Relaxed structures: SnGe2N4

The amount of Fe in SnGe2N4 was varied, by putting it in place of one Ge atom (site 2 of 2) in cells of 28 and 14 atoms. In each cell the atoms and the lattice relaxed.

SnGe2N4 (Cc), relaxed in r2SCAN (VASP):
{"group": "Cc", "cell": {"a": 6.947, "b": 10.07, "c": 6.069, "beta": 124.39}, "sites": [["Ge", "4a", 0.2519, 0.3805, 0.7558], ["Ge", "4a", 0.4322, 0.3162, 0.3639], ["N", "4a", 0.2213, 0.2743, 0.9941], ["N", "4a", 0.2958, 0.2687, 0.5419], ["N", "4a", 0.4883, 0.4965, 0.4379], ["N", "4a", 0.4941, 0.0256, 0.0208], ["Sn", "4a", 0.3164, 0.0739, 0.6355]]}

Fe substituting for Ge (site 2 of 2) in SnGe2N4 (Cc), 12.5% Fe, spin-polarized, relaxed in r2SCAN (VASP):
28
Lattice="6.9468 0.0562 0.0376 -0.0676 -5.0895 -5.0985 0.0142 4.9937 -5.0025" pbc="T T T"
N 6.767 -0.01 -9.767
Ge 0.836 -1.284 -8.851
Sn 3.413 0.737 -8.272
N 1.753 -0.241 -7.657
N 0.127 2.132 -7.559
N 4.972 -0.07 -7.226
Ge 5.147 -1.876 -6.879
Fe 1.704 3.159 -6.839
Ge 5.98 1.16 -6.302
Sn 1.738 -0.747 -5.699
Sn 5.233 4.282 -5.655
N 1.523 -2.73 -5.273
N 3.512 -4.813 -5.186
N 0.061 0.196 -5.164
N 5.02 2.316 -5.2
N 5.346 -2.281 -5.037
N 1.894 2.703 -4.887
N 3.341 0.031 -4.692
Ge 6.881 -3.193 -4.407
Ge 3.448 1.851 -4.294
Ge 4.359 -1.226 -3.805
Sn 0.026 0.764 -3.246
N 3.3 -2.312 -2.757
N 6.761 2.756 -2.672
N 5.448 -0.373 -2.619
N 3.705 2.258 -2.438
N 1.623 0.021 -2.232
Ge 2.603 1.232 -1.277

Fe substituting for Ge (site 2 of 2) in SnGe2N4 (Cc), 12.5% Fe, spin-polarized, relaxed in PBE (VASP):
28
Lattice="6.9907 0.0415 0.0487 -0.0651 -5.1194 -5.1126 -0.0046 5.0613 -5.0542" pbc="T T T"
N 6.803 0.011 -9.816
Ge 0.839 -1.273 -8.92
Sn 3.422 0.766 -8.303
N 1.781 -0.262 -7.712
N 0.134 2.21 -7.599
N 5.004 -0.05 -7.26
Ge 5.173 -1.879 -6.906
Ge 6.049 1.197 -6.352
Sn 1.736 -0.763 -5.752
Sn 5.256 4.331 -5.708
N 1.535 -2.756 -5.288
N 3.541 -4.855 -5.182
N 0.052 0.202 -5.2
N 5.042 2.348 -5.248
N 5.372 -2.296 -5.039
N 1.895 2.739 -4.978
N 3.327 0.039 -4.708
Ge 6.928 -3.222 -4.374
Ge 3.458 1.882 -4.335
Ge 4.382 -1.204 -3.819
Sn 0.013 0.772 -3.27
N 3.292 -2.306 -2.749
N 6.809 2.771 -2.686
N 5.407 -0.283 -2.618
N 3.702 2.291 -2.457
N 1.619 -0.019 -2.22
Fe 1.686 -1.856 -1.881
Ge 2.636 1.232 -1.274

Fe substituting for Ge (site 2 of 2) in SnGe2N4 (Cc), 25% Fe, spin-polarized, relaxed in r2SCAN (VASP):
14
Lattice="-3.4173 0.038 5.0228 3.4146 -5.0492 -0.0396 3.5075 5.1129 0.1005" pbc="T T T"
N 1.892 -2.29 0.054
N -0.122 0.038 0.332
Ge 3.423 -3.186 0.686
Ge 0.934 -1.192 1.235
Sn 3.479 0.873 1.835
N 1.898 -0.223 2.438
N 3.331 2.826 2.355
N 0.226 2.263 2.567
N -1.876 0.018 2.842
Fe 1.755 3.28 3.27
Ge -0.845 1.254 3.75
Sn 1.795 -0.673 4.396
N 1.576 -2.656 4.815
N 0.145 0.316 4.95

Fe substituting for Ge (site 2 of 2) in SnGe2N4 (Cc), 25% Fe, spin-polarized, relaxed in PBE (VASP):
14
Lattice="-3.4435 0.0404 5.0675 3.4426 -5.0952 -0.0409 3.5264 5.1529 0.0982" pbc="T T T"
N 1.905 -2.3 0.032
N -0.125 0.042 0.335
Ge 3.45 -3.215 0.693
Ge 0.937 -1.197 1.241
Sn 3.506 0.865 1.862
N 3.323 2.849 2.368
N 1.901 -0.225 2.459
N 0.241 2.294 2.595
N -1.878 -0.005 2.877
Fe 1.761 3.302 3.291
Ge -0.844 1.264 3.784
Sn 1.805 -0.68 4.43
N 1.584 -2.681 4.846
N 0.144 0.317 5.002
